Relaxed structures: Bi2YInO6

Biaxial strain was applied to Bi2YInO6 in the (001) plane. Positive strain is tensile. Indices refer to the conventional cell of the ordered crystal (Pc). The atoms and the rest of the lattice relaxed, so that the only stress is the imposed one.

Bi2YInO6 (Pc), -1.2% biaxial strain in the (001) plane, relaxed in r2SCAN (VASP):
{"group": "Pc", "cell": {"a": 5.633, "b": 6.015, "c": 10.249, "beta": 122.4}, "sites": [["Bi", "2a", 0.0129, 0.3103, 0.5047], ["Bi", "2a", 0.502, 0.1886, 0.0052], ["In", "2a", 0.2186, 0.2495, 0.2228], ["O", "2a", 0.0898, 0.2999, 0.9684], ["O", "2a", 0.3499, 0.205, 0.4621], ["O", "2a", 0.3747, 0.415, 0.7271], ["O", "2a", 0.5624, 0.091, 0.2266], ["O", "2a", 0.8363, 0.447, 0.1425], ["O", "2a", 0.9528, 0.0424, 0.642], ["Y", "2a", 0.7297, 0.253, 0.7279]]}

Bi2YInO6 (Pc), -1.2% biaxial strain in the (001) plane, relaxed in PBEsol (GPAW):
{"group": "Pc", "cell": {"a": 5.612, "b": 5.976, "c": 10.183, "beta": 122.67}, "sites": [["Bi", "2a", 0.0082, 0.3091, 0.5027], ["Bi", "2a", 0.5017, 0.1898, 0.0031], ["In", "2a", 0.2203, 0.2514, 0.223], ["O", "2a", 0.0889, 0.3015, 0.9684], ["O", "2a", 0.351, 0.2036, 0.4628], ["O", "2a", 0.3774, 0.4114, 0.7302], ["O", "2a", 0.5679, 0.0937, 0.2298], ["O", "2a", 0.8366, 0.4514, 0.141], ["O", "2a", 0.9492, 0.0395, 0.641], ["Y", "2a", 0.7281, 0.2511, 0.7273]]}

Bi2YInO6 (Pc), +1.2% biaxial strain in the (001) plane, relaxed in r2SCAN (VASP):
{"group": "Pc", "cell": {"a": 5.77, "b": 6.162, "c": 10.099, "beta": 123.76}, "sites": [["Bi", "2a", 0.014, 0.3073, 0.5038], ["Bi", "2a", 0.4976, 0.1912, 0.0042], ["In", "2a", 0.2158, 0.2481, 0.2188], ["O", "2a", 0.0972, 0.2996, 0.9692], ["O", "2a", 0.3414, 0.2023, 0.4609], ["O", "2a", 0.3826, 0.4181, 0.7319], ["O", "2a", 0.5659, 0.0873, 0.232], ["O", "2a", 0.8347, 0.4444, 0.1428], ["O", "2a", 0.956, 0.0474, 0.6421], ["Y", "2a", 0.724, 0.2542, 0.7235]]}

Bi2YInO6 (Pc), +1.2% biaxial strain in the (001) plane, relaxed in PBEsol (GPAW):
{"group": "Pc", "cell": {"a": 5.749, "b": 6.122, "c": 10.034, "beta": 124.05}, "sites": [["Bi", "2a", 0.0087, 0.3065, 0.5015], ["Bi", "2a", 0.4979, 0.1924, 0.0021], ["In", "2a", 0.2177, 0.2502, 0.2192], ["O", "2a", 0.097, 0.3023, 0.969], ["O", "2a", 0.3414, 0.2003, 0.4613], ["O", "2a", 0.386, 0.4146, 0.7352], ["O", "2a", 0.5713, 0.0897, 0.2355], ["O", "2a", 0.8352, 0.449, 0.1414], ["O", "2a", 0.9516, 0.0442, 0.6409], ["Y", "2a", 0.7225, 0.252, 0.723]]}

Bi2YInO6 (Pc), +2.4% biaxial strain in the (001) plane, relaxed in r2SCAN (VASP):
{"group": "Pc", "cell": {"a": 5.838, "b": 6.235, "c": 10.045, "beta": 124.36}, "sites": [["Bi", "2a", 0.0151, 0.3058, 0.5038], ["Bi", "2a", 0.4957, 0.1925, 0.0042], ["In", "2a", 0.2144, 0.2475, 0.2174], ["O", "2a", 0.1001, 0.2988, 0.9693], ["O", "2a", 0.3376, 0.2014, 0.4602], ["O", "2a", 0.3857, 0.419, 0.7334], ["O", "2a", 0.567, 0.0858, 0.2339], ["O", "2a", 0.8336, 0.4431, 0.1429], ["O", "2a", 0.958, 0.0501, 0.6424], ["Y", "2a", 0.7219, 0.2549, 0.7217]]}

Bi2YInO6 (Pc), +2.4% biaxial strain in the (001) plane, relaxed in PBEsol (GPAW):
{"group": "Pc", "cell": {"a": 5.817, "b": 6.194, "c": 9.978, "beta": 124.66}, "sites": [["Bi", "2a", 0.0091, 0.305, 0.5012], ["Bi", "2a", 0.4962, 0.1937, 0.0018], ["In", "2a", 0.2165, 0.2495, 0.2178], ["O", "2a", 0.1004, 0.3019, 0.9691], ["O", "2a", 0.3371, 0.199, 0.4605], ["O", "2a", 0.3894, 0.4155, 0.737], ["O", "2a", 0.5726, 0.0881, 0.2377], ["O", "2a", 0.8341, 0.4479, 0.1415], ["O", "2a", 0.9534, 0.0471, 0.6412], ["Y", "2a", 0.7204, 0.2526, 0.7213]]}

Bi2YInO6 (Pc), +2.4% biaxial strain in the (001) plane, other dimensions held, relaxed in r2SCAN (VASP):
{"group": "Pc", "cell": {"a": 5.838, "b": 6.235, "c": 10.241, "beta": 123.73}, "sites": [["Bi", "2a", 0.025, 0.3095, 0.5081], ["Bi", "2a", 0.4969, 0.1897, 0.009], ["In", "2a", 0.2117, 0.245, 0.2176], ["O", "2a", 0.0939, 0.2993, 0.9686], ["O", "2a", 0.3426, 0.2032, 0.46], ["O", "2a", 0.3838, 0.4219, 0.7278], ["O", "2a", 0.5561, 0.0826, 0.2273], ["O", "2a", 0.8367, 0.4408, 0.1451], ["O", "2a", 0.9557, 0.0501, 0.643], ["Y", "2a", 0.7267, 0.2571, 0.7225]]}

Bi2YInO6 (Pc), +2.4% biaxial strain in the (001) plane, other dimensions held, relaxed in PBEsol (GPAW):
{"group": "Pc", "cell": {"a": 5.817, "b": 6.194, "c": 10.176, "beta": 124.02}, "sites": [["Bi", "2a", 0.0201, 0.3095, 0.5066], ["Bi", "2a", 0.4981, 0.1903, 0.0075], ["In", "2a", 0.2138, 0.247, 0.2181], ["O", "2a", 0.0934, 0.3025, 0.9685], ["O", "2a", 0.343, 0.2006, 0.4605], ["O", "2a", 0.3869, 0.4179, 0.7309], ["O", "2a", 0.5614, 0.0854, 0.2305], ["O", "2a", 0.8377, 0.4467, 0.143], ["O", "2a", 0.9497, 0.046, 0.6414], ["Y", "2a", 0.725, 0.2547, 0.7221]]}
